Relaxed structures: LuN

In LuN, a fraction x of the Lu atoms was replaced by La. Every composition used one cell of 8 atoms with 4 of these sites, and the atoms and the lattice relaxed.

LuN (Fm-3m), relaxed in LDA (VASP):
{"group": "Fm-3m", "cell": {"a": 4.662}, "sites": [["Lu", "4a", 0, 0, 0], ["N", "4b", 0, 0, 0.5]]}

LaLuN2 (P4/mmm), relaxed in LDA (VASP):
{"group": "P4/mmm", "cell": {"a": 3.513, "c": 4.978}, "sites": [["La", "1a", 0, 0, 0], ["Lu", "1d", 0.5, 0.5, 0.5], ["N", "1b", 0, 0, 0.5], ["N", "1c", 0.5, 0.5, 0]]}

LaN (Fm-3m), relaxed in LDA (VASP):
{"group": "Fm-3m", "cell": {"a": 5.217}, "sites": [["La", "4a", 0, 0, 0], ["N", "4b", 0, 0, 0.5]]}
